Relaxed structures: ZnSn2GeO4

Biaxial strain was applied to ZnSn2GeO4 in the (100) plane. Positive strain is tensile. Indices refer to the conventional cell of the ordered crystal (Cm). The atoms and the rest of the lattice relaxed, so that the only stress is the imposed one.

ZnSn2GeO4 (Cm), unstable to distortion according to a learned potential, relaxed in PBE (Quantum ESPRESSO):
{"group": "Cm", "cell": {"a": 5.491, "b": 5.458, "c": 9.426, "beta": 104.79}, "sites": [["Ge", "2a", 0.3873, 0, 0.127], ["O", "4b", 0.1135, 0.2633, 0.2507], ["O", "4b", 0.3592, 0.2502, 0.7426], ["Sn", "2a", 0.1603, 0.5, 0.8587], ["Sn", "2a", 0.4322, 0.5, 0.3637], ["Zn", "2a", 0.0748, 0, 0.664]]}

ZnSn2GeO4 (Cm), -2.4% biaxial strain in the (100) plane, relaxed in PBE (Quantum ESPRESSO):
{"group": "Cm", "cell": {"a": 5.508, "b": 5.328, "c": 9.201, "beta": 104.4}, "sites": [["Ge", "2a", 0.3831, 0, 0.1208], ["O", "4b", 0.1103, 0.2605, 0.2482], ["O", "4b", 0.3638, 0.2497, 0.7459], ["Sn", "2a", 0.1647, 0.5, 0.8646], ["Sn", "2a", 0.4249, 0.5, 0.3635], ["Zn", "2a", 0.079, 0, 0.6629]]}

ZnSn2GeO4 (Cm), -1.2% biaxial strain in the (100) plane, relaxed in PBE (Quantum ESPRESSO):
{"group": "Cm", "cell": {"a": 5.5, "b": 5.393, "c": 9.314, "beta": 104.62}, "sites": [["Ge", "2a", 0.3857, 0, 0.1236], ["O", "4b", 0.1121, 0.2619, 0.2493], ["O", "4b", 0.3612, 0.25, 0.7445], ["Sn", "2a", 0.1623, 0.5, 0.8618], ["Sn", "2a", 0.4289, 0.5, 0.3634], ["Zn", "2a", 0.0765, 0, 0.6637]]}

ZnSn2GeO4 (Cm), +1.2% biaxial strain in the (100) plane, relaxed in PBE (Quantum ESPRESSO):
{"group": "Cm", "cell": {"a": 5.486, "b": 5.524, "c": 9.541, "beta": 104.88}, "sites": [["Ge", "2a", 0.1105, 0.5, 0.8694], ["O", "4b", 0.1429, 0.2496, 0.2594], ["O", "4b", 0.3853, 0.2351, 0.7479], ["Sn", "2a", 0.0649, 0, 0.6361], ["Sn", "2a", 0.3419, 0, 0.1446], ["Zn", "2a", 0.4265, 0.5, 0.3353]]}

ZnSn2GeO4 (Cm), +2.4% biaxial strain in the (100) plane, relaxed in PBE (Quantum ESPRESSO):
{"group": "Cm", "cell": {"a": 5.484, "b": 5.59, "c": 9.653, "beta": 104.98}, "sites": [["Ge", "2a", 0.1086, 0.5, 0.8658], ["O", "4b", 0.1443, 0.2495, 0.2615], ["O", "4b", 0.3848, 0.2334, 0.7464], ["Sn", "2a", 0.0629, 0, 0.6359], ["Sn", "2a", 0.3434, 0, 0.148], ["Zn", "2a", 0.427, 0.5, 0.3345]]}

ZnSn2GeO4 (Cm), +2.4% biaxial strain in the (100) plane, other dimensions held, relaxed in PBE (Quantum ESPRESSO):
{"group": "Cm", "cell": {"a": 5.5, "b": 5.59, "c": 9.654, "beta": 105.12}, "sites": [["Ge", "2a", 0.108, 0.5, 0.8658], ["O", "4b", 0.1445, 0.2494, 0.2615], ["O", "4b", 0.3849, 0.2334, 0.7464], ["Sn", "2a", 0.0626, 0, 0.636], ["Sn", "2a", 0.3434, 0, 0.1481], ["Zn", "2a", 0.4272, 0.5, 0.3342]]}
